FePt3Ni2 (Pmmm)

The starting structure is that of NiPt (P4/mmm), with 1/3 of the Ni replaced by Fe in one ordered arrangement.

VASP relaxed the cell in PBE, with PBE PAW potentials (Fe, Ni, Pt), a 450 eV cutoff, Gaussian smearing of 0.1 eV. A copy was also relaxed with the machine-learned potential PET-OMat-S.

Computing times, on virtual CPUs of a shared server
Method | k-points | One run
PBE (VASP) | 11×8×2 | 3.7 min on 16 CPUs
PET-OMat-S | n/a | under 1 s on 1 CPU
One run is the wall time to compute the 12-atom cell from scratch, at fixed geometry with those k-points, plus any analysis of its bands, orbitals and charges, which differs between methods.

The density of states is a broadened average over interpolated bands, and can be 20% or more from the value at the Fermi level itself. The spins were started parallel, and another order may lie lower. The k-mesh alone can make changes of about 3% in the density of states, so its trend here is hardly resolved.

The crystal is orthorhombic (Pmmm). Its primitive cell in extended XYZ format, in Å:
12
Lattice="-2.7175 0 0 0 -3.6776 0 0 0 16.3394" pbc="T T T"
Fe -1.359 -1.839 6.732
Fe -1.359 -1.839 9.607
Ni -1.359 -1.839 14.981
Ni -1.359 -1.839 1.358
Ni -1.359 -1.839 4.036
Ni -1.359 -1.839 12.304
Pt 0 0 13.633
Pt 0 0 0
Pt 0 0 2.707
Pt 0 0 5.422
Pt 0 0 8.17
Pt 0 0 10.917

Property | PBE | PET-OMat-S
Formation energy (eV/atom) | −0.153 | −0.153
Spin moment per atom (μB) | 0.91 | n/a
Volume per atom (Å³) | 13.61 | 13.56
Bulk modulus (GPa) | n/a | 180
Density of states within 0.4 eV of E_F (states/eV per atom) | 1.22 | n/a

It has no band gap in PBE, and the states at the Fermi level are mainly Ni d and Pt d.

At 0 K, PET-OMat-S finds no imaginary vibration at the zone centre.